Relaxed structures: Nb5Si3

The amount of W in Nb5Si3 was varied, by putting it in place of one Si atom in cells of 48, 32 and 16 atoms. In each cell the atoms and the lattice relaxed.

W substituting for Si in Nb5Si3 (P63/mcm), 5.56% W, relaxed in r2SCAN:
48
Lattice="3.6858 -6.6245 -5.2324 -7.5484 0 -5.3586 3.6858 6.6245 -5.2324" pbc="T T T"
Nb 1.546 0 -14.473
Nb -1.932 0 -12.066
Si 2.853 0 -12.001
Nb -2.911 -4.948 -11.899
Si -1.604 -2.609 -11.938
Si -1.604 2.609 -11.938
Nb -2.911 4.948 -11.899
Nb 0.806 -1.664 -11.772
Nb 0.806 1.664 -11.772
Nb -0.105 -4.356 -10.56
Nb -3.853 -2.234 -10.595
Nb -3.853 2.234 -10.595
Nb -0.105 4.356 -10.56
Nb 3.616 -2.174 -10.511
Nb 3.616 2.174 -10.511
Si -3.08 0 -9.381
Nb -1.038 -1.624 -9.337
Nb -1.038 1.624 -9.337
Si -2.372 -4.014 -9.227
Si 1.375 -2.592 -9.192
Si 4.41 0 -9.209
Si 1.375 2.592 -9.192
Si -2.372 4.014 -9.227
Nb 1.623 0 -8.951
Nb -3.83 -2.166 -7.963
Nb -3.83 2.166 -7.963
Nb -0.084 -4.372 -7.901
Nb 3.65 -2.172 -7.864
Nb 3.65 2.172 -7.864
Nb -0.084 4.372 -7.901
Nb -1.806 0 -6.777
Si 2.205 -4.027 -6.587
Si -1.547 -2.603 -6.628
Si -1.547 2.603 -6.628
Si 2.205 4.027 -6.587
Nb 0.871 -1.65 -6.519
Nb 0.871 1.65 -6.519
Si -4.538 0 -6.447
Si 2.899 0 -6.434
Nb -0.971 -1.687 -4.036
W -3.096 0 -3.998
Nb -0.971 1.687 -4.036
Nb 2.752 -4.95 -3.939
Si 1.426 -2.619 -3.928
Si 1.426 2.619 -3.928
Nb 2.752 4.95 -3.939
Nb 1.75 0 -3.722
Nb -1.826 0 -1.335

W substituting for Si in Nb5Si3 (P63/mcm), 5.56% W, relaxed in PBEsol:
48
Lattice="3.6732 -6.5737 -5.201 -7.5085 0 -5.3165 3.6732 6.5737 -5.201" pbc="T T T"
Nb 1.557 0 -14.375
Nb -1.922 0 -11.969
Si -1.588 -2.588 -11.854
Si 2.85 0 -11.895
Si -1.588 2.588 -11.854
Nb -2.894 -4.915 -11.816
Nb -2.894 4.915 -11.816
Nb 0.808 -1.642 -11.696
Nb 0.808 1.642 -11.696
Nb -0.1 -4.323 -10.489
Nb -3.826 -2.215 -10.521
Nb -3.826 2.215 -10.521
Nb -0.1 4.323 -10.489
Nb 3.61 -2.165 -10.443
Nb 3.61 2.165 -10.443
Nb -1.024 -1.611 -9.267
Si -3.058 0 -9.308
Nb -1.024 1.611 -9.267
Si -2.352 -3.979 -9.161
Si 4.4 0 -9.154
Si -2.352 3.979 -9.161
Si 1.377 -2.576 -9.128
Si 1.377 2.576 -9.128
Nb 1.65 0 -8.934
Nb -3.806 -2.151 -7.905
Nb -3.806 2.151 -7.905
Nb -0.079 -4.344 -7.848
Nb 3.64 -2.159 -7.816
Nb 3.64 2.159 -7.816
Nb -0.079 4.344 -7.848
Nb -1.807 0 -6.726
Si -1.536 -2.585 -6.587
Si -1.536 2.585 -6.587
Si 2.199 -3.994 -6.545
Nb 0.87 -1.634 -6.479
Nb 0.87 1.634 -6.479
Si 2.199 3.994 -6.545
Si -4.521 0 -6.413
Si 2.888 0 -6.409
Nb -0.959 -1.662 -4.01
W -3.061 0 -3.97
Nb -0.959 1.662 -4.01
Nb 2.749 -4.921 -3.916
Si 1.426 -2.602 -3.903
Si 1.426 2.602 -3.903
Nb 2.749 4.921 -3.916
Nb 1.751 0 -3.716
Nb -1.813 0 -1.324

W substituting for Si in Nb5Si3 (P63/mcm), 5.56% W, relaxed in r2SCAN+SOC:
48
Lattice="3.6849 -6.6252 -5.2325 -7.5481 0 -5.3598 3.6849 6.6252 -5.2325" pbc="T T T"
Nb 1.544 0 -14.474
Nb -1.932 0 -12.068
Si 2.851 0 -12.003
Nb -2.912 -4.948 -11.899
Si -1.605 -2.609 -11.94
Si -1.605 2.609 -11.94
Nb -2.912 4.948 -11.899
Nb 0.805 -1.665 -11.773
Nb 0.805 1.665 -11.773
Nb -0.106 -4.356 -10.561
Nb -3.853 -2.233 -10.596
Nb -3.853 2.233 -10.596
Nb -0.106 4.356 -10.561
Nb 3.615 -2.175 -10.512
Nb 3.615 2.175 -10.512
Si -3.08 0 -9.382
Nb -1.039 -1.625 -9.338
Nb -1.039 1.625 -9.338
Si -2.373 -4.014 -9.229
Si 1.374 -2.592 -9.193
Si 4.408 0 -9.21
Si 1.374 2.592 -9.193
Si -2.373 4.014 -9.229
Nb 1.62 0 -8.952
Nb -3.829 -2.166 -7.963
Nb -3.829 2.166 -7.963
Nb -0.085 -4.37 -7.902
Nb 3.649 -2.172 -7.865
Nb 3.649 2.172 -7.865
Nb -0.085 4.37 -7.902
Nb -1.805 0 -6.777
Si 2.204 -4.027 -6.587
Si -1.548 -2.602 -6.628
Si -1.548 2.602 -6.628
Si 2.204 4.027 -6.587
Nb 0.871 -1.65 -6.517
Nb 0.871 1.65 -6.517
Si -4.538 0 -6.449
Si 2.899 0 -6.436
Nb -0.971 -1.688 -4.035
W -3.097 0 -3.999
Nb -0.971 1.688 -4.035
Nb 2.75 -4.951 -3.94
Si 1.426 -2.62 -3.927
Si 1.426 2.62 -3.927
Nb 2.75 4.951 -3.94
Nb 1.748 0 -3.723
Nb -1.826 0 -1.338

W substituting for Si in Nb5Si3 (P63/mcm), 5.56% W, relaxed in HSE06:
48
Lattice="3.6565 -6.6129 -5.2099 -7.5134 0 -5.3533 3.6565 6.6129 -5.2099" pbc="T T T"
Nb 1.511 0 -14.421
Nb -1.905 0 -12.063
Si 2.823 0 -11.97
Si -1.614 -2.609 -11.902
Si -1.614 2.609 -11.902
Nb 0.779 -1.66 -11.72
Nb 0.779 1.66 -11.72
Nb -3.848 -2.228 -10.567
Nb -3.848 2.228 -10.567
Nb -0.115 -4.35 -10.527
Nb 3.577 -2.167 -10.474
Nb 3.577 2.167 -10.474
Nb -0.115 4.35 -10.527
Si -3.081 0 -9.356
Nb -1.044 -1.619 -9.317
Nb -1.044 1.619 -9.317
Si -2.373 -4.01 -9.205
Si 1.354 -2.586 -9.162
Si 4.364 0 -9.182
Si 1.354 2.586 -9.162
Si -2.373 4.01 -9.205
Nb 1.565 0 -8.888
Nb -0.093 -4.36 -7.876
Nb -3.82 -2.163 -7.943
Nb -3.82 2.163 -7.943
Nb -0.093 4.36 -7.876
Nb 3.62 -2.164 -7.834
Nb 3.62 2.164 -7.834
Nb -1.774 0 -6.772
Nb -6.567 -1.669 -6.654
Nb -6.567 1.669 -6.654
Si 2.183 -4.018 -6.563
Si -1.55 -2.6 -6.607
Si -1.55 2.6 -6.607
Si 2.183 4.018 -6.563
Nb 0.851 -1.638 -6.491
Nb 0.851 1.638 -6.491
Si -4.51 0 -6.426
Si 2.88 0 -6.402
Nb -0.97 -1.692 -4.028
W -3.1 0 -3.986
Nb -0.97 1.692 -4.028
Nb 2.722 -4.938 -3.925
Si 1.41 -2.613 -3.913
Si 1.41 2.613 -3.913
Nb 2.722 4.938 -3.925
Nb 1.706 0 -3.685
Nb -1.804 0 -1.343

W substituting for Si in Nb5Si3 (P63/mcm), 5.56% W, relaxed in HISS:
48
Lattice="3.6458 -6.6017 -5.1944 -7.4907 0 -5.3368 3.6458 6.6017 -5.1944" pbc="T T T"
Nb 1.498 0 -14.381
Nb -1.899 0 -12.019
Si -1.607 -2.603 -11.865
Si 2.822 0 -11.948
Si -1.607 2.603 -11.865
Nb -2.899 -4.931 -11.826
Nb -2.899 4.931 -11.826
Nb 0.78 -1.659 -11.69
Nb 0.78 1.659 -11.69
Nb -0.116 -4.343 -10.496
Nb -3.835 -2.223 -10.536
Nb -3.835 2.223 -10.536
Nb -0.116 4.343 -10.496
Nb 3.569 -2.158 -10.443
Nb 3.569 2.158 -10.443
Nb -1.037 -1.612 -9.285
Si -3.077 0 -9.325
Nb -1.037 1.612 -9.285
Si -2.364 -4 -9.178
Si -2.364 4 -9.178
Si 1.352 -2.582 -9.139
Si 4.351 0 -9.146
Si 1.352 2.582 -9.139
Nb 1.559 0 -8.865
Nb -0.09 -4.352 -7.851
Nb -3.809 -2.16 -7.92
Nb -3.809 2.16 -7.92
Nb -0.09 4.352 -7.851
Nb 3.61 -2.16 -7.809
Nb 3.61 2.16 -7.809
Nb -1.774 0 -6.744
Si -1.546 -2.596 -6.58
Si -1.546 2.596 -6.58
Si 2.176 -4.008 -6.543
Nb 0.849 -1.637 -6.478
Nb 0.849 1.637 -6.478
Si 2.176 4.008 -6.543
Si -4.496 0 -6.405
Si 2.87 0 -6.383
Nb -0.963 -1.691 -4.009
W -3.107 0 -3.984
Nb -0.963 1.691 -4.009
Nb 2.714 -4.929 -3.914
Si 1.406 -2.61 -3.904
Si 1.406 2.61 -3.904
Nb 2.714 4.929 -3.914
Nb 1.685 0 -3.672
Nb -1.788 0 -1.335

W substituting for Si in Nb5Si3 (P63/mcm), 8.33% W, relaxed in r2SCAN:
{"group": "Amm2", "cell": {"a": 10.545, "b": 13.343, "c": 7.473}, "sites": [["Nb", "2a", 0, 0, 0.2055], ["Nb", "2b", 0.5, 0, 0.2316], ["Nb", "4c", 0.239, 0, 0.7615], ["Nb", "4d", 0, 0.1257, 0.8761], ["Nb", "4e", 0.5, 0.1255, 0.8755], ["Nb", "8f", 0.1257, 0.1638, 0.4972], ["Nb", "8f", 0.2465, 0.1281, 0.131], ["Nb", "8f", 0.3741, 0.1704, 0.5041], ["Si", "2a", 0, 0, 0.601], ["Si", "4c", 0.2683, 0, 0.4011], ["Si", "4d", 0, 0.2003, 0.1962], ["Si", "4e", 0.5, 0.1944, 0.1994], ["Si", "8f", 0.248, 0.1953, 0.8051], ["W", "2b", 0.5, 0, 0.5933]]}

W substituting for Si in Nb5Si3 (P63/mcm), 8.33% W, relaxed in r2SCAN+SOC:
{"group": "Amm2", "cell": {"a": 10.545, "b": 13.343, "c": 7.473}, "sites": [["Nb", "2a", 0, 0, 0.2058], ["Nb", "2b", 0.5, 0, 0.2315], ["Nb", "4c", 0.2391, 0, 0.7614], ["Nb", "4d", 0, 0.1257, 0.8759], ["Nb", "4e", 0.5, 0.1256, 0.8755], ["Nb", "8f", 0.1257, 0.1638, 0.4972], ["Nb", "8f", 0.2467, 0.1281, 0.131], ["Nb", "8f", 0.3741, 0.1705, 0.5041], ["Si", "2a", 0, 0, 0.601], ["Si", "4c", 0.2683, 0, 0.4011], ["Si", "4d", 0, 0.2002, 0.1961], ["Si", "4e", 0.5, 0.1944, 0.1994], ["Si", "8f", 0.248, 0.1952, 0.8051], ["W", "2b", 0.5, 0, 0.5933]]}

W substituting for Si in Nb5Si3 (P63/mcm), 8.33% W, relaxed in HSE06:
{"group": "Amm2", "cell": {"a": 10.514, "b": 13.322, "c": 7.428}, "sites": [["Nb", "2a", 0, 0, 0.1973], ["Nb", "2b", 0.5, 0, 0.2314], ["Nb", "4c", 0.2375, 0, 0.7659], ["Nb", "4d", 0, 0.1258, 0.8754], ["Nb", "4e", 0.5, 0.1262, 0.8758], ["Nb", "8f", 0.1258, 0.1634, 0.4964], ["Nb", "8f", 0.2464, 0.1276, 0.1306], ["Nb", "8f", 0.3742, 0.1703, 0.5051], ["Si", "2a", 0, 0, 0.6004], ["Si", "4c", 0.2693, 0, 0.4028], ["Si", "4d", 0, 0.2005, 0.1954], ["Si", "4e", 0.5, 0.194, 0.2003], ["Si", "8f", 0.248, 0.1958, 0.8048], ["W", "2b", 0.5, 0, 0.5925]]}

W substituting for Si in Nb5Si3 (P63/mcm), 8.33% W, relaxed in HISS:
{"group": "Amm2", "cell": {"a": 10.489, "b": 13.307, "c": 7.403}, "sites": [["Nb", "2a", 0, 0, 0.1962], ["Nb", "2b", 0.5, 0, 0.2303], ["Nb", "4c", 0.2366, 0, 0.7685], ["Nb", "4d", 0, 0.1261, 0.8746], ["Nb", "4e", 0.5, 0.1267, 0.8761], ["Nb", "8f", 0.1257, 0.1634, 0.4961], ["Nb", "8f", 0.2469, 0.1272, 0.1302], ["Nb", "8f", 0.3742, 0.1701, 0.5055], ["Si", "2a", 0, 0, 0.5999], ["Si", "4c", 0.27, 0, 0.4039], ["Si", "4d", 0, 0.2004, 0.1948], ["Si", "4e", 0.5, 0.1939, 0.2007], ["Si", "8f", 0.2478, 0.1962, 0.8044], ["W", "2b", 0.5, 0, 0.5916]]}

W substituting for Si in Nb5Si3 (P63/mcm), 16.7% W, relaxed in r2SCAN:
16
Lattice="0 0 -5.2658 3.7422 -6.7398 0 -3.7422 -6.7398 0" pbc="T T T"
Si -2.271 -9.375 -3.949
Nb -2.046 -6.74 -3.949
W 0.691 -6.74 -3.949
Nb 2.785 -5.016 -3.949
Si -2.271 -4.104 -3.949
Nb -0.957 -1.723 -3.949
Nb 0.004 -9.01 -2.624
Nb 0.004 -4.47 -2.624
Si 2.274 -9.374 -1.316
Nb -2.773 -8.459 -1.316
Si -0.706 -6.74 -1.316
Nb 2.013 -6.74 -1.316
Nb -2.773 -5.021 -1.316
Si 2.274 -4.106 -1.316
Nb 0.004 -9.01 -0.009
Nb 0.004 -4.47 -0.009

W substituting for Si in Nb5Si3 (P63/mcm), 16.7% W, relaxed in PBEsol:
16
Lattice="0 0 -5.236 3.7233 -6.6775 0 -3.7233 -6.6775 0" pbc="T T T"
Si -2.26 -9.294 -3.927
Nb 2.777 -8.371 -3.927
Nb -2.029 -6.677 -3.927
W 0.701 -6.677 -3.927
Nb 2.777 -4.984 -3.927
Si -2.26 -4.061 -3.927
Nb 0.001 -8.926 -2.609
Nb 0.001 -4.429 -2.609
Si 2.263 -9.289 -1.309
Nb -2.763 -8.375 -1.309
Si -0.709 -6.677 -1.309
Nb 1.997 -6.677 -1.309
Nb -2.763 -4.98 -1.309
Si 2.263 -4.066 -1.309
Nb 0.001 -8.926 -0.009
Nb 0.001 -4.429 -0.009

W substituting for Si in Nb5Si3 (P63/mcm), 16.7% W, relaxed in r2SCAN+SOC:
16
Lattice="0 0 -5.2657 3.7414 -6.7413 0 -3.7414 -6.7413 0" pbc="T T T"
Si -2.271 -9.376 -3.949
Nb -2.046 -6.741 -3.949
W 0.692 -6.741 -3.949
Nb 2.783 -5.016 -3.949
Si -2.271 -4.106 -3.949
Nb -0.958 -1.726 -3.949
Nb 0.004 -9.013 -2.624
Nb 0.004 -4.47 -2.624
Si 2.273 -9.375 -1.316
Nb -2.771 -8.461 -1.316
Si -0.704 -6.741 -1.316
Nb 2.013 -6.741 -1.316
Nb -2.771 -5.022 -1.316
Si 2.273 -4.107 -1.316
Nb 0.004 -9.013 -0.009
Nb 0.004 -4.47 -0.009

W substituting for Si in Nb5Si3 (P63/mcm), 16.7% W, relaxed in HSE06:
16
Lattice="0 0 -5.2415 3.7189 -6.7426 0 -3.7189 -6.7426 0" pbc="T T T"
Si -2.26 -9.371 -3.931
Nb 2.756 -8.484 -3.931
Nb -2.041 -6.743 -3.931
W 0.693 -6.743 -3.931
Nb 2.756 -5.002 -3.931
Si -2.26 -4.115 -3.931
Nb 0.003 -9.012 -2.614
Nb 0.003 -4.473 -2.614
Si 2.253 -9.386 -1.31
Nb -2.762 -8.446 -1.31
Si -0.682 -6.743 -1.31
Nb 2.047 -6.743 -1.31
Nb -2.762 -5.039 -1.31
Si 2.253 -4.099 -1.31
Nb 0.003 -9.012 -0.007
Nb 0.003 -4.473 -0.007

W substituting for Si in Nb5Si3 (P63/mcm), 16.7% W, relaxed in HISS:
16
Lattice="0 0 -5.2318 3.7067 -6.7352 0 -3.7067 -6.7352 0" pbc="T T T"
Si -2.253 -9.355 -3.924
Nb -2.04 -6.735 -3.924
W 0.671 -6.735 -3.924
Nb 2.743 -4.983 -3.924
Si -2.253 -4.116 -3.924
Nb -0.963 -1.752 -3.924
Nb 0.003 -8.998 -2.612
Nb 0.003 -4.473 -2.612
Si 2.239 -9.387 -1.308
Nb -2.766 -8.417 -1.308
Si -0.661 -6.735 -1.308
Nb 2.092 -6.735 -1.308
Nb -2.766 -5.053 -1.308
Si 2.239 -4.084 -1.308
Nb 0.003 -8.998 -0.004
Nb 0.003 -4.473 -0.004
